Crystal record: Cu3S2Se (R3m)

This crystal was built from Zn3S2Se (R3m; itself made from ZnS by substitution) by replacing Zn by Mg, then replacing Mg by Cu.

The geometry is from r2SCAN (our DFT code, 500 eV cutoff) under symmetry constraints. Single-point runs followed with the hybrid HSE06 (VASP). Values from PBEsol (our DFT code) and the machine-learned potential SevenNet-0 follow a separate relaxation.

Computing times, on virtual CPUs of a shared AMD EPYC server
Method | k-points | One run
r2SCAN (our DFT code) | 11×11×11 | 3.2 min on 1 CPU
PBEsol (our DFT code) | 11×11×11 | 2.1 min on 1 CPU
LAK (VASP) | 11×11×11 | not given
mTASK (VASP) | 11×11×11 | not given
HSE06 (VASP) | 10×10×10 | not given
SevenNet-0 | n/a | under 1 s on 1 CPU
One run is the wall time to compute the 6-atom cell from scratch, at fixed geometry with those k-points, plus any analysis of its bands, orbitals and charges, which differs between methods. HSE06 (VASP) takes its exact exchange from every second k-point along each axis.

The formation energy's elemental references include the S8 molecule. HSE06 tends to make a metal's bands too wide and its moments too large, so a GGA is often nearer to measurement. The density of states is a broadened average over interpolated bands, and can be 20% or more from the value at the Fermi level itself.

data_Cu3S2Se
_symmetry_space_group_name_H-M 'R3m'
_symmetry_Int_Tables_number 160
_cell_length_a 3.657
_cell_length_b 3.657
_cell_length_c 28.213
_cell_angle_alpha 90
_cell_angle_beta 90
_cell_angle_gamma 120
loop_
_atom_site_label
_atom_site_fract_x
_atom_site_fract_y
_atom_site_fract_z
S1 0 0 0.919
S2 0 0 0.6934
Cu1 0 0 0.9989
Cu2 0 0 0.7713
Cu3 0 0 0.5591
Se1 0 0 0.4749

Property | r2SCAN | HSE06 | PBEsol | SevenNet-0
Formation energy (eV/atom) | −0.246 | n/a | −0.177 | −0.175
Volume per atom (Å³) | 18.15 | n/a | 17.70 | 18.67
Bulk modulus (GPa) | n/a | n/a | 90 | 81
Density of states at E_F (states/eV per atom) | 0.78 | 0.59 | 0.75 | n/a
Shear modulus (GPa) | n/a | n/a | 16 | 14
Debye temperature from elasticity (K) | n/a | n/a | 228 | 214
Highest phonon at Γ (cm⁻¹) | 322 | n/a | 334 | 305

It has no band gap in r2SCAN, and the states at the Fermi level are mainly Cu d, S p and Se p. It has none in HSE06 either.

At 0 K, r2SCAN finds no imaginary vibration at the zone centre.